Relaxed structures: NbWV2O8

In NbWV2O8, one O atom in 24 (site 4 of 8) was replaced by N, F or Cl. All runs used one cell of 36 atoms, in which the atoms and the lattice relaxed.

NbWV2O8 (Cm), spin-polarized, relaxed in r2SCAN:
{"group": "Cm", "cell": {"a": 12.448, "b": 3.866, "c": 6.594, "beta": 107.54}, "sites": [["Nb", "2a", 0.1044, 0.5, 0.7287], ["O", "2a", 0.0502, 0.5, 0.3497], ["O", "2a", 0.1306, 0, 0.6949], ["O", "2a", 0.1419, 0.5, 0.0134], ["O", "2a", 0.246, 0, 0.3512], ["O", "2a", 0.2573, 0.5, 0.6485], ["O", "2a", 0.3546, 0, 0.9963], ["O", "2a", 0.3727, 0.5, 0.2985], ["O", "2a", 0.4445, 0, 0.6263], ["V", "2a", 0.2032, 0.5, 0.3156], ["V", "2a", 0.2976, 0, 0.6951], ["W", "2a", 0.3968, 0, 0.2817]]}

NbWV2O8 (Cm), spin-polarized, relaxed in PBEsol:
{"group": "Cm", "cell": {"a": 12.284, "b": 3.871, "c": 6.514, "beta": 107.61}, "sites": [["Nb", "2a", 0.1057, 0.5, 0.7264], ["O", "2a", 0.0527, 0.5, 0.3517], ["O", "2a", 0.1307, 0, 0.6914], ["O", "2a", 0.1443, 0.5, 0.0167], ["O", "2a", 0.2417, 0, 0.3481], ["O", "2a", 0.2625, 0.5, 0.6513], ["O", "2a", 0.3529, 0, 0.9909], ["O", "2a", 0.3724, 0.5, 0.3014], ["O", "2a", 0.4424, 0, 0.6293], ["V", "2a", 0.2032, 0.5, 0.3161], ["V", "2a", 0.2962, 0, 0.6941], ["W", "2a", 0.3949, 0, 0.2826]]}

N substituting for O (site 4 of 8) in NbWV2O8 (Cm), 1 in 24, spin-polarized, relaxed in r2SCAN:
36
Lattice="1.9451 -3.8778 -6.2913 -4.238 1.9373 -6.2534 6.1837 5.8157 -0.0361" pbc="T T T"
Nb 2.066 1.941 -10.864
V -0.354 -0.108 -10.601
O 1.693 0.003 -10.644
O 0.031 1.936 -10.335
O -2.318 0.02 -10.194
O 3.871 1.92 -10.231
O -0.398 0.016 -8.472
O 2.003 1.941 -8.492
O 5.791 1.918 -8.504
O 2.011 5.808 -8.471
V 0.018 -1.939 -8.314
V 0.046 1.951 -8.261
O 4.082 -0.015 -8.184
O 4.083 3.886 -8.186
O -2.093 1.941 -8.139
W 3.777 1.933 -8.074
W -2.405 -0.002 -8.017
O 0.218 -1.934 -6.384
O 0.214 1.94 -6.363
O 0.205 5.808 -6.362
O 3.735 -1.943 -6.282
O 3.74 1.938 -6.284
O 3.754 5.819 -6.275
Nb 0.106 1.938 -4.579
Nb 6.311 3.874 -4.635
O -0.248 -0.006 -4.353
V 3.859 1.938 -4.394
O 5.951 1.94 -4.408
V 3.892 5.92 -4.34
N -2.076 1.938 -4.146
O 4.279 3.878 -4.083
O 1.914 1.933 -3.937
O 0.05 1.937 -2.202
O 3.831 1.941 -2.21
V 4.286 3.862 -2.009
W 1.819 1.943 -1.772

N substituting for O (site 4 of 8) in NbWV2O8 (Cm), 1 in 24, spin-polarized, relaxed in PBEsol:
36
Lattice="1.9245 -3.8851 -6.1993 -4.1745 1.9427 -6.1572 6.1 5.8289 -0.0426" pbc="T T T"
Nb 2.04 1.957 -10.695
V -0.306 -0.107 -10.451
O 1.684 0.027 -10.462
O -0.005 1.969 -10.204
O -2.246 0.007 -10.06
O 3.863 1.935 -10.099
O 1.955 1.95 -8.378
O 5.761 1.927 -8.37
O -0.345 0.016 -8.334
V 0.013 -1.943 -8.235
V 0.044 1.954 -8.154
O 4.047 -0.004 -8.066
O 4.041 3.888 -8.072
O -2.061 1.945 -8.015
W 3.753 1.939 -7.96
W -2.346 0.003 -7.901
O 0.197 -1.943 -6.327
O 0.184 1.944 -6.3
O 0.197 5.829 -6.296
O 3.693 1.944 -6.153
O 3.716 -1.951 -6.148
O 3.743 5.835 -6.139
Nb 6.219 3.878 -4.577
Nb 0.036 1.943 -4.508
O -0.221 -0.027 -4.255
V 3.8 1.944 -4.316
O 5.855 1.948 -4.326
V 3.883 5.933 -4.275
N -2.06 1.943 -4.108
O 4.185 3.865 -4.047
O 1.911 1.944 -3.881
O 0.008 1.945 -2.171
O 3.821 1.943 -2.151
O 6.137 3.877 -2.194
V 4.227 3.872 -1.995
W 1.806 1.944 -1.764

F substituting for O (site 4 of 8) in NbWV2O8 (Cm), 1 in 24, spin-polarized, relaxed in r2SCAN:
36
Lattice="1.9667 -3.8716 -6.3367 -4.294 1.9324 -6.3001 6.2554 5.7983 -0.0305" pbc="T T T"
Nb 2.074 1.905 -10.939
O 1.618 -0.069 -10.723
V -0.446 0.096 -10.712
F -0.152 -1.942 -10.467
O 0.056 1.977 -10.368
O -2.387 0.055 -10.255
O 3.864 1.869 -10.312
O -0.441 -0.008 -8.565
O 5.817 1.947 -8.609
O 2.033 1.927 -8.54
O 2.028 5.8 -8.53
V 0.085 -1.927 -8.263
O 4.157 0.002 -8.274
V 0.049 1.927 -8.288
O 4.156 3.861 -8.264
O -2.11 1.93 -8.185
W -2.447 -0.004 -8.081
W 3.815 1.931 -8.144
O 0.266 -1.889 -6.367
O 0.242 1.93 -6.391
O 3.807 1.929 -6.351
O 0.191 5.748 -6.389
O 3.73 -1.89 -6.34
O 3.765 5.747 -6.327
Nb 0.224 1.928 -4.592
Nb 6.38 3.88 -4.618
V 3.938 1.922 -4.459
O 6.041 1.922 -4.458
O -0.341 0.057 -4.371
V 3.854 5.686 -4.408
O 4.353 3.802 -4.08
O 1.989 1.926 -4.04
O 0.071 1.934 -2.282
O 3.855 1.928 -2.216
V 4.339 3.876 -2.007
W 1.87 1.938 -1.773

F substituting for O (site 4 of 8) in NbWV2O8 (Cm), 1 in 24, spin-polarized, relaxed in PBEsol:
36
Lattice="1.9452 -3.8789 -6.242 -4.2254 1.937 -6.1998 6.1681 5.8134 -0.0384" pbc="T T T"
Nb 2.04 1.912 -10.758
O 1.612 -0.063 -10.556
V -0.401 0.119 -10.549
F -0.164 -1.941 -10.34
O -0.015 1.973 -10.272
O 3.86 1.887 -10.177
O -2.304 0.051 -10.115
O 5.804 1.963 -8.466
O -0.367 -0.019 -8.417
O 1.982 1.922 -8.441
O 4.109 -0.003 -8.157
V 0.055 1.926 -8.163
O 4.101 3.875 -8.151
V 0.069 -1.934 -8.113
O -2.067 1.936 -8.067
W -2.377 -0.003 -7.966
W 3.795 1.936 -8.026
O 0.216 -1.91 -6.294
O 0.24 1.93 -6.318
O 0.178 5.791 -6.32
O 3.718 -1.89 -6.202
O 3.78 1.935 -6.213
O 3.724 5.759 -6.195
Nb 0.216 1.934 -4.505
Nb 6.269 3.892 -4.523
V 3.916 1.931 -4.375
O 5.953 1.934 -4.357
O -0.341 0.057 -4.302
V 3.824 5.687 -4.349
O 4.2 3.829 -4.073
O 1.999 1.927 -3.967
O 0.045 1.938 -2.236
O 3.865 1.932 -2.187
O 6.201 3.89 -2.234
V 4.271 3.886 -1.983
W 1.868 1.941 -1.759

Cl substituting for O (site 4 of 8) in NbWV2O8 (Cm), 1 in 24, spin-polarized, relaxed in r2SCAN:
36
Lattice="1.9715 -3.9136 -6.363 -4.2915 1.9584 -6.3253 6.2531 5.8617 -0.0362" pbc="T T T"
Nb 2.104 1.927 -10.973
O 1.605 -0.047 -10.773
V -0.473 0.313 -10.776
O 3.867 1.755 -10.34
O 0.123 2.092 -10.33
O 5.836 1.938 -8.665
O -0.447 0.037 -8.61
O 2.064 1.958 -8.547
O 2.048 5.868 -8.55
O 4.161 3.882 -8.367
V 0.066 -1.942 -8.347
O 4.18 0.015 -8.324
V 0.075 1.966 -8.257
W 3.85 1.95 -8.168
W -2.427 -0.001 -8.103
O -2.124 1.963 -8.074
O 0.288 -1.911 -6.416
O 3.701 -1.714 -6.384
O 0.29 1.962 -6.376
O 3.846 1.953 -6.381
O 3.769 5.609 -6.38
O 0.213 5.811 -6.398
Nb 6.409 3.922 -4.673
Nb 0.206 1.948 -4.583
V 3.938 1.939 -4.453
O 6.124 1.945 -4.504
Cl -2.473 1.954 -4.538
O -0.353 0.039 -4.415
V 3.83 5.541 -4.446
O 1.9 -1.737 -3.95
O 1.998 1.932 -4.019
O 4.425 3.753 -4.045
O 0.072 1.958 -2.304
O 3.849 1.943 -2.181
V 4.358 3.905 -1.987
W 1.869 1.978 -1.77
